Computed properties of Li2InGaSe2Te2 (P1)

Li2InGaSe2Te2 was derived from Cu2InGaSe2Te2 (C2) by replacing Cu by Li, then rearranging the Li and In atoms into a pattern of space group P1.

VASP relaxed the cell in HSE06, with PBE PAW potentials (Li_sv, Ga_d, Se, In_d, Te_GW), a 520 eV cutoff, Gaussian smearing of 0.02 eV, 25% exact exchange screened at 0.2 1/Å, and energies, forces and stresses corrected to twice the k-points along each axis by r2SCAN's change. A copy was also relaxed with r2SCAN (VASP).

Computing times, on virtual CPUs of a shared Intel Xeon server
Method | k-points | One run
HSE06 (VASP) | 2×2×2 | not given
r2SCAN (VASP) | 4×4×3 | not given
TASK (GPAW) | 4×4×3 | 5.8 min on 4 CPUs
One run is the wall time to compute the 16-atom cell from scratch, at fixed geometry with those k-points, plus any analysis of its bands, orbitals and charges, which differs between methods. Semilocal runs correct the energies, forces and stresses of HSE06 (VASP) for a coarse k-mesh, and a single run's time leaves them out.

Spin-orbit coupling is left out of the properties listed below, though the crystal holds Te. The HSE06 k-mesh is coarse, which can put its gap about 0.05 eV off.

The crystal is triclinic (P1). Its primitive cell in extended XYZ format, in Å:
16
Lattice="4.2609 -6.063 0.0526 4.2411 6.0485 0.0667 -0.2222 0.0107 8.6829" pbc="T T T"
Li 8.421 -0.029 0.154
Li 4.212 -0.228 4.395
Li 2.238 -2.701 2.085
Li 4.351 -0.121 0.069
In 6.126 -2.891 6.689
In 8.244 0.02 4.414
Ga 6.235 -2.709 2.221
Ga 2.074 -3.028 6.576
Se 4.1 4.563 2.265
Se 3.957 -1.434 6.563
Se 4.343 -1.354 2.232
Se 4.176 4.584 6.56
Te 6.097 1.728 4.383
Te 2.164 1.589 0.22
Te 6.122 1.662 8.747
Te 2.1 1.602 4.282

At 0 K, the machine-learned potential PET-OMAD-S+D3(BJ) finds no imaginary vibration at the zone centre. In HSE06 another ordering, of space group C2, lies 42 meV/atom lower.

Method | Band gap (eV) | Formation energy (eV/atom) | Volume per atom (Å³)
HSE06 | 1.13 | −0.842 | 27.95
r2SCAN | 0.68 | −0.862 | 27.98

In HSE06 the gap is nearly direct in this ordered cell; the valence edge is mainly Te p. Local-orbital WC in the program SIESTA disagrees on the band gap, giving 0.24 eV. PBEsol in the program VASP disagrees on the band gap, giving 0.30 eV.